Relaxed structures: FeAs2

Hydrostatic pressure was applied to FeAs2. The atoms and the lattice relaxed at each pressure.

FeAs2 (Pnnm), relaxed in TM (VASP):
{"group": "Pnnm", "cell": {"a": 5.248, "b": 5.928, "c": 2.82}, "sites": [["As", "4g", 0.1776, 0.3609, 0], ["Fe", "2a", 0, 0, 0]]}

FeAs2 (Pnnm), at 2 GPa, relaxed in r2SCAN (VASP):
{"group": "Pnnm", "cell": {"a": 5.233, "b": 5.939, "c": 2.855}, "sites": [["As", "4g", 0.1785, 0.3626, 0], ["Fe", "2a", 0, 0, 0]]}

FeAs2 (Pnnm), at 2 GPa, relaxed in PBEsol (VASP):
{"group": "Pnnm", "cell": {"a": 5.234, "b": 5.89, "c": 2.827}, "sites": [["As", "4g", 0.1791, 0.36, 0], ["Fe", "2a", 0, 0, 0]]}

FeAs2 (Pnnm), at 2 GPa, relaxed in LDA (GPAW):
{"group": "Pnnm", "cell": {"a": 5.194, "b": 5.843, "c": 2.81}, "sites": [["As", "4g", 0.1793, 0.3601, 0], ["Fe", "2a", 0, 0, 0]]}

FeAs2 (Pnnm), at 2 GPa, relaxed in TM (VASP):
{"group": "Pnnm", "cell": {"a": 5.232, "b": 5.905, "c": 2.806}, "sites": [["As", "4g", 0.1774, 0.3608, 0], ["Fe", "2a", 0, 0, 0]]}

FeAs2 (Pnnm), at 4 GPa, relaxed in r2SCAN (VASP):
{"group": "Pnnm", "cell": {"a": 5.217, "b": 5.916, "c": 2.84}, "sites": [["As", "4g", 0.1783, 0.3624, 0], ["Fe", "2a", 0, 0, 0]]}

FeAs2 (Pnnm), at 4 GPa, relaxed in PBEsol (VASP):
{"group": "Pnnm", "cell": {"a": 5.218, "b": 5.87, "c": 2.813}, "sites": [["As", "4g", 0.1788, 0.3599, 0], ["Fe", "2a", 0, 0, 0]]}

FeAs2 (Pnnm), at 4 GPa, relaxed in LDA (GPAW):
{"group": "Pnnm", "cell": {"a": 5.179, "b": 5.824, "c": 2.797}, "sites": [["As", "4g", 0.1791, 0.36, 0], ["Fe", "2a", 0, 0, 0]]}

FeAs2 (Pnnm), at 4 GPa, relaxed in TM (VASP):
{"group": "Pnnm", "cell": {"a": 5.216, "b": 5.884, "c": 2.792}, "sites": [["As", "4g", 0.1772, 0.3606, 0], ["Fe", "2a", 0, 0, 0]]}

FeAs2 (Pnnm), at 8 GPa, relaxed in r2SCAN (VASP):
{"group": "Pnnm", "cell": {"a": 5.188, "b": 5.874, "c": 2.813}, "sites": [["As", "4g", 0.1779, 0.3621, 0], ["Fe", "2a", 0, 0, 0]]}

FeAs2 (Pnnm), at 8 GPa, relaxed in PBEsol (VASP):
{"group": "Pnnm", "cell": {"a": 5.189, "b": 5.831, "c": 2.786}, "sites": [["As", "4g", 0.1783, 0.3598, 0], ["Fe", "2a", 0, 0, 0]]}

FeAs2 (Pnnm), at 8 GPa, relaxed in LDA (GPAW):
{"group": "Pnnm", "cell": {"a": 5.152, "b": 5.788, "c": 2.772}, "sites": [["As", "4g", 0.1786, 0.3599, 0], ["Fe", "2a", 0, 0, 0]]}

FeAs2 (Pnnm), at 8 GPa, relaxed in TM (VASP):
{"group": "Pnnm", "cell": {"a": 5.187, "b": 5.846, "c": 2.768}, "sites": [["As", "4g", 0.1768, 0.3604, 0], ["Fe", "2a", 0, 0, 0]]}
